Crystal record: Nb3Zn (Pm-3m)

Nb3Zn was built from Zr3Zn (Pm-3m) by replacing Zr by Nb.

The geometry is from r2SCAN (our DFT code, 500 eV cutoff) under symmetry constraints. Values from the hybrid HSE06 (our DFT code) follow a separate relaxation.

Computing times, on virtual CPUs of a shared AMD EPYC server
Method | k-points | One run
r2SCAN (our DFT code) | 9×9×9 | 17 s on 1 CPU
r2SCAN (VASP) | 9×9×9 | not given
SCAN (GPAW) | 9×9×9 | not given
HSE06 (our DFT code) | 9×9×9 | 23 s on 4 CPUs
PBEsol+DMFT (w2dynamics) | 16×16×16 | not given
One run is the wall time to compute the 4-atom cell from scratch, at fixed geometry with those k-points, plus any analysis of its bands, orbitals and charges, which differs between methods. DMFT's k-points and times are for primitive cells, which can have fewer atoms, and one run covers its bands and all the iterations of its loop.

A machine-learned potential finds that this structure, once disturbed, distorts and gains at least 36 meV per atom. The plasma energy is the unscreened one, from the bands' slopes on the Fermi surface, which was sampled on a fine grid of its own, and not on the k-mesh. It is not the plasmon's energy, which is shifted by transitions between bands. Among metals that have been measured, Drude fits to optical data mostly come within 10% of such values for simple and noble metals. They are up to about 40% lower for transition metals and their compounds, and lower still for strongly correlated ones. The product ρλ of resistivity and mean free path follows from the Fermi surface alone, which was sampled on a fine grid of its own, and not on the k-mesh. It assumes one mean free path λ for all electrons, and gives neither ρ nor λ by itself. The smaller it is, the less resistivity a thin film's or wire's surfaces add. As a guide to real films it is rough: among metals that have been measured, fits to resistivity against thickness match it for some, and are larger for most, at times tenfold. HSE06 tends to make a metal's bands too wide and its moments too large, so a GGA is often nearer to measurement.

Property | Method and value
Formation energy (eV/atom) | r2SCAN gives 0.010, HSE06 gives 0.040
Volume per atom (Å³) | r2SCAN gives 17.00, HSE06 gives 16.95
Drude plasma energy (mean over directions), in eV | r2SCAN gives 6.41
Resistivity times mean free path, ρλ (mean over directions), in 10⁻¹⁶ Ω m² | r2SCAN gives 6.01

It has no band gap in r2SCAN, and the states at the Fermi level are mainly Nb d. It has none in HSE06 either. Dynamical mean-field theory (PBEsol+DMFT in w2dynamics; U = 3 eV and J = 0.48 eV on Nb d) describes the paramagnet at 600 K. Such results depend on U and J. The paramagnet is a Fermi liquid. It has a mass enhancement of 1.1 and no large unscreened d moment.

At 0 K, r2SCAN finds no imaginary vibration at the zone centre, though PBEsol in our DFT code finds it unstable against strain.

data_Nb3Zn
_symmetry_space_group_name_H-M 'Pm-3m'
_symmetry_Int_Tables_number 221
_cell_length_a 4.082
_cell_length_b 4.082
_cell_length_c 4.082
_cell_angle_alpha 90
_cell_angle_beta 90
_cell_angle_gamma 90
loop_
_atom_site_label
_atom_site_fract_x
_atom_site_fract_y
_atom_site_fract_z
Zn1 0 0 0
Nb1 0 0.5 0.5